Relaxed structures: ZrTa2

In ZrTa2, every Ta atom was replaced by Ti, V or Nb. Each began in the structure of ZrTa2, and the atoms and the lattice relaxed within its symmetry.

ZrTi2 (I4/mmm), unstable to distortion according to a learned potential, relaxed in PBEsol (GPAW):
{"group": "I4/mmm", "cell": {"a": 3.45, "c": 9.289}, "sites": [["Ti", "4e", 0, 0, 0.1841], ["Zr", "2b", 0, 0, 0.5]]}

ZrV2 (I4/mmm), relaxed in PBEsol (GPAW):
{"group": "I4/mmm", "cell": {"a": 3.134, "c": 9.815}, "sites": [["V", "4e", 0, 0, 0.1906], ["Zr", "2b", 0, 0, 0.5]]}

ZrNb2 (I4/mmm), relaxed in PBEsol (GPAW):
{"group": "I4/mmm", "cell": {"a": 3.336, "c": 10.21}, "sites": [["Nb", "4e", 0, 0, 0.1805], ["Zr", "2b", 0, 0, 0.5]]}

ZrV2 (I4/mmm), held on the lattice of ZrTa2, relaxed in PBEsol (GPAW):
{"group": "I4/mmm", "cell": {"a": 3.348, "c": 10.25}, "sites": [["V", "4e", 0, 0, 0.195], ["Zr", "2b", 0, 0, 0.5]]}
